Relaxed structures: Na2HgO2

Films of Na2HgO2 with (100) faces were cut to different thicknesses. Each has the bulk's composition, and bare surfaces. The in-plane lattice was held at the bulk's, and all atoms relaxed.

The (100) surface of Na2HgO2 (I4/mmm), 3.5 Å film, relaxed in PBE (GPAW):
10
Lattice="13.4854 0 0 0 3.4684 0 0 0 14.7373" pbc="T T F"
Na 3.103 1.734 6.233
Na 10.383 1.734 6.233
Hg 0 0 6.943
O 1.985 0 6.944
O 11.5 0 6.944
O 4.757 1.734 7.793
Hg 6.743 1.734 7.794
O 8.728 1.734 7.793
Na 3.64 0 8.504
Na 9.845 0 8.504

The (100) surface of Na2HgO2 (I4/mmm), 5.2 Å film, relaxed in PBE (GPAW):
15
Lattice="13.4854 0 0 0 3.4684 0 0 0 16.4745" pbc="T T F"
Hg 6.743 1.734 6.366
O 4.768 1.734 6.572
O 8.717 1.734 6.572
Na 2.696 1.734 6.736
Na 10.79 1.734 6.736
Hg 0 0 8.237
O 1.997 0 8.237
Na 4.8 0 8.237
Na 8.685 0 8.237
O 11.489 0 8.237
Na 2.696 1.734 9.738
Na 10.79 1.734 9.738
O 4.768 1.734 9.903
O 8.717 1.734 9.903
Hg 6.743 1.734 10.108

The (100) surface of Na2HgO2 (I4/mmm), 6.9 Å film, relaxed in PBE (GPAW):
20
Lattice="13.4854 0 0 0 3.4684 0 0 0 18.2118" pbc="T T F"
Na 2.699 1.734 6.545
Na 10.786 1.734 6.545
Hg 6.743 1.734 6.765
O 4.774 1.734 6.922
O 8.711 1.734 6.922
O 1.998 0 7.84
O 11.487 0 7.84
Hg 0 0 7.859
Na 4.47 0 8.394
Na 9.015 0 8.394
Na 2.272 1.734 9.818
Na 11.213 1.734 9.818
O 4.744 1.734 10.372
Hg 6.743 1.734 10.353
O 8.741 1.734 10.372
O 1.968 0 11.289
O 11.517 0 11.289
Hg 0 0 11.447
Na 4.044 0 11.667
Na 9.442 0 11.667
